Crystal record: Ni6SnO8 (Cc)

The starting structure is that of Sn6SiO8 (P63mc), with Sn replaced by Ni, and Si replaced by Sn.

Method
VASP relaxed the atoms and the lattice in PBE+U, with PBE PAW potentials (O, Ni_pv, Sn_d), a 520 eV cutoff, Gaussian smearing of 0.05 eV, U = 6.2 eV on Ni d and 4×4×2 k-points along the computed cell's own vectors. r2SCAN was run once at that geometry, with no U, from the same starting spins. The spins are collinear and spin–orbit coupling is left out, so no moment has an orbital part. An atom's moment is the part within a sphere round it, so the atoms' moments needn't add up to the cell's. In a test, such moments on V to Ni lay typically 0.2 to 0.4 μB from measured ordered moments. In a test, a search of spin orders like the one below ended with antiparallel spins for three in four known antiferromagnets, and with parallel ones for seven in eight ferromagnets.

Computing times, on virtual CPUs of a shared server
Method | k-points | Work | Runs | Total CPU time
PBE+U (VASP) | 4×4×2 | 1 cell of 30 atoms, relaxed | 7 | 13 h
r2SCAN (VASP) | 4×4×2 | 1 cell of 30 atoms, fixed geometry | 1 | 3.4 h
A total includes any relaxation, mostly from another method's geometry, and further runs for band edges, spin states, other properties or references, whose cells and meshes can differ.

A machine-learned potential finds that the relaxed structure, once disturbed, distorts and gains about 162 meV per atom or more. The relaxed crystal lies within 0.1 Å of the higher symmetry P63mc. In a test of crystals so near a higher symmetry, about one in twenty had stopped over 1 meV per atom short of its minimum. The PBE+U formation energy is against the pure elements, each relaxed by the same method but with no U on Ni. It includes the fitted corrections of Wang et al. (2021) that the Materials Project uses: −0.687 eV for each O and −2.541 eV for each Ni. In a test on known compounds, such values lay typically 0.05 eV per atom from measured enthalpies, and over 0.18 in one case of ten. It doesn't show whether the crystal is stable against other compounds.

Structure
The crystal is monoclinic (Cc). Its 30-atom cell in JSON:
{"lattice_angstrom": [[7.3745, 0.0, 0.0055], [-3.6872, 6.3828, -0.0027], [0.0087, 0.0, 11.7488]], "species": ["O", "O", "O", "O", "O", "O", "O", "O", "O", "O", "O", "O", "O", "O", "O", "O", "Ni", "Ni", "Ni", "Ni", "Ni", "Ni", "Ni", "Ni", "Ni", "Ni", "Ni", "Ni", "Sn", "Sn"], "fractional": [[0.65, 0.8256, 0.9093], [0.481, 0.9614, 0.5417], [0.6669, 0.334, 0.6603], [0.0383, 0.5192, 0.5419], [0.8244, 0.1744, 0.4093], [0.9615, 0.4811, 0.0418], [0.3329, 0.666, 0.1603], [0.1756, 0.3497, 0.9098], [0.3498, 0.1747, 0.4103], [0.667, 0.3342, 0.2589], [0.3329, 0.6658, 0.7589], [0.5191, 0.4808, 0.0419], [0.1751, 0.8253, 0.9103], [0.5196, 0.0386, 0.0417], [0.4804, 0.5189, 0.5418], [0.8259, 0.6503, 0.4098], [0.4168, 0.2076, 0.5667], [0.4605, 0.5386, 0.8725], [0.9219, 0.4614, 0.3725], [0.2093, 0.7924, 0.0667], [0.7917, 0.2084, 0.5666], [0.5393, 0.4609, 0.3723], [0.5833, 0.7916, 0.0666], [0.54, 0.0793, 0.3717], [0.4607, 0.9207, 0.8717], [0.0784, 0.5391, 0.8723], [0.2075, 0.4168, 0.067], [0.7907, 0.5832, 0.567], [0.3331, 0.6665, 0.5921], [0.6666, 0.3335, 0.0921]]}

Spin moments in μB, in the same order of atoms:
PBE+U: 0.06 0.04 0.04 0.03 0.06 −0.04 0.04 −0.06 −0.04 −0.03 −0.03 0.03 −0.04 0.04 −0.04 −0.06 1.73 1.73 1.73 1.73 1.73 −1.73 1.73 −1.73 −1.73 −1.73 −1.73 −1.73 0.00 0.00
r2SCAN: −0.11 −0.05 −0.08 −0.05 −0.11 0.05 −0.08 0.11 0.08 0.05 0.05 −0.05 0.08 −0.05 0.05 0.11 −1.57 −1.57 −1.57 −1.57 −1.58 1.57 −1.58 1.57 1.57 1.57 1.57 1.57 0.00 0.00

Results
Net spin moment of the 30-atom cell: PBE+U gives 0.00 μB, r2SCAN gives 0.01 μB
Formation energy: PBE+U gives −0.860 eV/atom
Volume: PBE+U gives 18.43 Å³ per atom

In PBE+U the state given has antiparallel spins that cancel, and a gap at the computed k-points. Its spins started with sizes of 3 μB on Ni. The crystal was first relaxed from a start with parallel spins, and two other patterns of signs were then tried at that geometry. The lower lay 29 meV per atom of Ni below the first state, so it was relaxed in its turn and is the one given. The first had parallel spins, with a net moment of 24.00 μB for this cell. An order that wasn't tried may lie lower. The relaxation kept the symmetry of the atoms and their starting spins. Any distortions of under 0.02 Å were then averaged out. The crystal started in the space group P63mc and ended in Cc. That change may belong to this one state at 0 K, and need not be seen in a sample.